Relaxed structures: Mg4Pd3Cu

In Mg4Pd3Cu, a fraction x of the Pd atoms was replaced by Ni. Every composition used one cell of 16 atoms with 6 of these sites, and the atoms and the lattice relaxed.

Mg4Pd3Cu (C2/m), relaxed in r2SCAN:
{"group": "C2/m", "cell": {"a": 7.696, "b": 4.462, "c": 7.707, "beta": 109.08}, "sites": [["Cu", "2d", 0, 0.5, 0.5], ["Mg", "4i", 0.1248, 0, 0.3747], ["Mg", "4i", 0.1253, 0.5, 0.8754], ["Pd", "2a", 0, 0, 0], ["Pd", "4i", 0.2493, 0, 0.7467]]}

Mg4Pd3Cu (C2/m), relaxed in PBEsol:
{"group": "C2/m", "cell": {"a": 7.663, "b": 4.449, "c": 7.672, "beta": 108.96}, "sites": [["Cu", "2d", 0, 0.5, 0.5], ["Mg", "4i", 0.1248, 0, 0.3749], ["Mg", "4i", 0.1253, 0.5, 0.8752], ["Pd", "2a", 0, 0, 0], ["Pd", "4i", 0.2497, 0, 0.7476]]}

Mg8NiPd5Cu2 (P2/m), relaxed in PBEsol:
{"group": "P2/m", "cell": {"a": 7.644, "b": 4.419, "c": 7.646, "beta": 109.32}, "sites": [["Cu", "1f", 0, 0.5, 0.5], ["Cu", "1g", 0.5, 0, 0.5], ["Mg", "2m", 0.1229, 0, 0.3705], ["Mg", "2m", 0.3705, 0, 0.1227], ["Mg", "2n", 0.1225, 0.5, 0.8777], ["Mg", "2n", 0.3746, 0.5, 0.6253], ["Ni", "1a", 0, 0, 0], ["Pd", "1e", 0.5, 0.5, 0], ["Pd", "2m", 0.2489, 0, 0.7476], ["Pd", "2n", 0.2501, 0.5, 0.2516]]}

Mg4Ni2PdCu (C2/m), relaxed in r2SCAN:
{"group": "C2/m", "cell": {"a": 7.548, "b": 4.351, "c": 7.557, "beta": 109.58}, "sites": [["Cu", "2d", 0, 0.5, 0.5], ["Mg", "4i", 0.1245, 0.5, 0.8737], ["Mg", "4i", 0.1255, 0, 0.3763], ["Ni", "4i", 0.2493, 0, 0.7483], ["Pd", "2a", 0, 0, 0]]}

Mg4Ni2PdCu (started in C2/m), relaxed in PBEsol:
{"group": "R-3m", "cell": {"a": 4.343, "c": 21.303}, "sites": [["Cu", "3b", 0, 0, 0.5], ["Mg", "6c", 0, 0, 0.1255], ["Mg", "6c", 0, 0, 0.3755], ["Ni", "6c", 0, 0, 0.2497], ["Pd", "3a", 0, 0, 0]]}

Mg8Ni5PdCu2 (P2/m), relaxed in PBEsol:
{"group": "P2/m", "cell": {"a": 7.493, "b": 4.31, "c": 7.496, "beta": 109.73}, "sites": [["Cu", "1f", 0, 0.5, 0.5], ["Cu", "1g", 0.5, 0, 0.5], ["Mg", "2m", 0.1232, 0, 0.3711], ["Mg", "2m", 0.3701, 0, 0.1239], ["Mg", "2n", 0.1213, 0.5, 0.8768], ["Mg", "2n", 0.374, 0.5, 0.6238], ["Ni", "1a", 0, 0, 0], ["Ni", "2m", 0.2491, 0, 0.749], ["Ni", "2n", 0.2498, 0.5, 0.25], ["Pd", "1e", 0.5, 0.5, 0]]}

Mg4Ni3Cu (C2/m), relaxed in r2SCAN:
{"group": "C2/m", "cell": {"a": 7.463, "b": 4.291, "c": 7.466, "beta": 109.81}, "sites": [["Cu", "2d", 0, 0.5, 0.5], ["Mg", "4i", 0.1237, 0, 0.3707], ["Mg", "4i", 0.1263, 0.5, 0.879], ["Ni", "2a", 0, 0, 0], ["Ni", "4i", 0.2499, 0, 0.7503]]}

Mg4Ni3Cu (C2/m), relaxed in PBEsol:
{"group": "C2/m", "cell": {"a": 7.443, "b": 4.285, "c": 7.446, "beta": 109.69}, "sites": [["Cu", "2d", 0, 0.5, 0.5], ["Mg", "4i", 0.1236, 0, 0.3707], ["Mg", "4i", 0.1263, 0.5, 0.879], ["Ni", "2a", 0, 0, 0], ["Ni", "4i", 0.2499, 0, 0.75]]}
